Relaxed structures: NbTi3O8

One point defect at a time was put into NbTi3O8: O vacancy (site 2 of 4); O vacancy (site 3 of 4). The perfect cell has 24 atoms. Its lattice was held, and the atoms relaxed.

NbTi3O8 (P2/m), relaxed in PBEsol (VASP):
{"group": "P2/m", "cell": {"a": 4.657, "b": 2.954, "c": 9.322, "beta": 90.56}, "sites": [["Nb", "1c", 0, 0, 0.5], ["O", "2m", 0.2989, 0, 0.6546], ["O", "2m", 0.3081, 0, 0.1495], ["O", "2n", 0.1922, 0.5, 0.9025], ["O", "2n", 0.2101, 0.5, 0.3974], ["Ti", "1a", 0, 0, 0], ["Ti", "2n", 0.4949, 0.5, 0.7593]]}

A neutral O vacancy (site 2 of 4) in NbTi3O8 (P2/m), 24-atom cell, relaxed in PBEsol (VASP):
23
Lattice="-4.6572 -2.9537 -0.0018 4.6572 -2.9537 0.0018 -0.0944 2.9537 9.3218" pbc="T T T"
Ti -0.09 -5.77 0.141
Ti -0.09 -3.091 0.141
O -0.838 -1.477 0.745
O -0.915 -4.431 1.06
O -3.217 -3.033 1.29
O 1.44 -2.874 1.291
Ti -2.308 -1.477 2.142
Ti 2.252 -1.477 2.475
O -1.374 -2.864 3.171
O -1.374 -0.09 3.171
O -3.619 -1.477 3.545
O 0.995 -1.477 3.795
Nb -0.044 -3.121 4.624
Nb -0.044 0.167 4.624
O -0.955 -1.477 5.554
O 3.481 -1.477 5.68
O 1.277 -3.025 6.192
O 1.277 0.071 6.192
Ti -2.185 -1.477 6.824
Ti 2.189 -1.477 7.126
O -1.546 -0.029 7.967
O 3.112 0.029 7.969
O 0.729 -1.477 8.408

A neutral O vacancy (site 3 of 4) in NbTi3O8 (P2/m), 24-atom cell, relaxed in PBEsol (VASP):
23
Lattice="-4.6572 -2.9537 -0.0018 4.6572 -2.9537 0.0018 -0.0944 2.9537 9.3218" pbc="T T T"
Ti 0.111 -2.91 0.037
O -0.982 -1.49 0.867
O -0.843 -4.454 1.032
O 1.457 -2.745 1.398
Ti -2.325 -1.275 2.23
Ti 2.54 -1.571 2.626
O -1.433 -2.853 3.12
O -1.365 -0.215 3.33
O -3.701 -1.623 3.444
O 1.027 -1.449 3.747
Nb -0.086 -3.089 4.569
Nb -0.002 0.156 4.734
O -1.101 -1.532 5.574
O 3.531 -1.404 5.758
O 1.263 -2.873 6.105
O 1.231 -0.077 6.215
Ti -2.457 -1.451 6.828
Ti 2.241 -1.592 7.121
O -1.532 -0.096 7.932
O 3.002 0.064 7.945
O 0.715 1.551 8.452
O 0.845 -1.539 8.597
Ti 4.278 0.034 9.168
